Bi2Sb2STe5 (Pm)

The starting structure is that of Bi2Te3 (R-3m), with 1/2 of the Bi replaced by Sb and 1/6 of the Te replaced by S in one ordered arrangement.

Structure relaxed by PBE+D3(BJ) in the program VASP. Also run on that structure: the hybrid HSE06@PBE (GPAW) and r2SCAN+rVV10 (VASP). Relaxed separately: the machine-learned potential PET-MAD-S 1.6+D3(BJ).

Computing times, on virtual CPUs of a shared server
Method | k-points | One run
PBE+D3(BJ) (VASP) | 4×6×3 | not given
r2SCAN+rVV10 (VASP) | 4×6×3 | not given
HSE06@PBE (GPAW) | 2×3×2 | 2.1 min on 4 CPUs
PET-MAD-S 1.6+D3(BJ) | n/a | under 1 s on 1 CPU
One run is the wall time to compute the 10-atom cell from scratch, at fixed geometry with those k-points, plus any analysis of its bands, orbitals and charges, which differs between methods.

Spin-orbit coupling is left out of the properties listed below, though the crystal holds Bi and Te. The formation energy's elemental references include the S8 molecule.

The crystal is monoclinic (Pm). Its primitive cell in POSCAR format:
Bi2Sb2STe5
1.0
7.3868 0 0.0004
0 4.2572 0
-2.4758 0 9.9363
S Sb Te Bi
1 2 5 2
Direct
0.7883 0 0.3384
0.0982 0.5 0.8071
0.8918 0.5 0.2069
0.002 0 0.0136
0.194 0 0.6308
0.2855 0.5 0.3835
0.5014 0.5 0.0003
0.7224 0.5 0.6168
0.6022 0 0.7925
0.4142 0 0.21

At 0 K, PET-MAD-S 1.6+D3(BJ) finds a vibration that is very soft or unstable.

Band gap (eV): PBE+D3(BJ) gives 0.30, HSE06@PBE gives 0.54, r2SCAN+rVV10 gives 0.41
Formation energy (eV/atom): PBE+D3(BJ) gives −0.194, PET-MAD-S 1.6+D3(BJ) gives −0.233
Volume per atom (Å³): PBE+D3(BJ) gives 31.25, PET-MAD-S 1.6+D3(BJ) gives 32.34
Harmonic-mean hole mass (m_e): PBE+D3(BJ) gives 0.10

In PBE+D3(BJ) the gap is indirect; the valence edge is mainly Te p.